Relaxed structures: Si

In strained Si, one Si atom in 36 was replaced by P, Ge or Sb. All runs used one cell of 36 atoms, in which the atoms and the lattice normal to the strained plane relaxed.

Si (P63/mmc), under -1.5% of biaxial strain in the (0001) plane, relaxed in PBEsol (VASP):
{"group": "P6_3/mmc", "cell": {"a": 3.769, "c": 6.364}, "sites": [["Si", "4f", "1/3", "2/3", 0.5645]]}

P substituting for Si in Si (P63/mmc), under -1.5% of biaxial strain in the (0001) plane, 1 in 36, relaxed in PBEsol (VASP):
{"group": "R3m", "cell": {"a": 11.306, "c": 18.957}, "sites": [["P", "3a", 0, 0, 0.7571], ["Si", "3a", 0, 0, 0.0893], ["Si", "3a", 0, 0, 0.2994], ["Si", "3a", 0, 0, 0.4234], ["Si", "3a", 0, 0, 0.6339], ["Si", "3a", 0, 0, 0.9654], ["Si", "9b", 0.1104, 0.2208, 0.4671], ["Si", "9b", 0.1106, 0.5553, 0.2584], ["Si", "9b", 0.1106, 0.2213, 0.9222], ["Si", "9b", 0.1108, 0.2215, 0.1325], ["Si", "9b", 0.1108, 0.2216, 0.2563], ["Si", "9b", 0.111, 0.5555, 0.4644], ["Si", "18c", 0.0005, 0.3321, 0.4228], ["Si", "18c", 0.0013, 0.3339, 0.9654]]}

Ge substituting for Si in Si (P63/mmc), under -1.5% of biaxial strain in the (0001) plane, 1 in 36, relaxed in PBEsol (VASP):
{"group": "R3m", "cell": {"a": 11.306, "c": 19.116}, "sites": [["Ge", "3a", 0, 0, 0.7559], ["Si", "3a", 0, 0, 0.0895], ["Si", "3a", 0, 0, 0.2994], ["Si", "3a", 0, 0, 0.423], ["Si", "3a", 0, 0, 0.6306], ["Si", "3a", 0, 0, 0.9659], ["Si", "9b", 0.1083, 0.5541, 0.4666], ["Si", "9b", 0.1105, 0.5553, 0.2559], ["Si", "9b", 0.1107, 0.5554, 0.59], ["Si", "9b", 0.1108, 0.5554, 0.1324], ["Si", "9b", 0.1111, 0.2222, 0.2563], ["Si", "9b", 0.1111, 0.5556, 0.7993], ["Si", "18c", 0.0001, 0.3337, 0.7563], ["Si", "18c", 0.0002, 0.3334, 0.2994]]}

Sb substituting for Si in Si (P63/mmc), under -1.5% of biaxial strain in the (0001) plane, 1 in 36, relaxed in PBEsol (VASP):
{"group": "R3m", "cell": {"a": 11.306, "c": 19.161}, "sites": [["Sb", "3a", 0, 0, 0.7553], ["Si", "3a", 0, 0, 0.089], ["Si", "3a", 0, 0, 0.2998], ["Si", "3a", 0, 0, 0.4236], ["Si", "3a", 0, 0, 0.6211], ["Si", "3a", 0, 0, 0.9654], ["Si", "9b", 0.0919, 0.546, 0.4698], ["Si", "9b", 0.1064, 0.5532, 0.255], ["Si", "9b", 0.1094, 0.5547, 0.5919], ["Si", "9b", 0.1102, 0.5551, 0.1322], ["Si", "9b", 0.1107, 0.2213, 0.2561], ["Si", "9b", 0.1107, 0.2215, 0.1328], ["Si", "18c", 0.0001, 0.3346, 0.9663], ["Si", "18c", 0.0029, 0.3342, 0.0891]]}
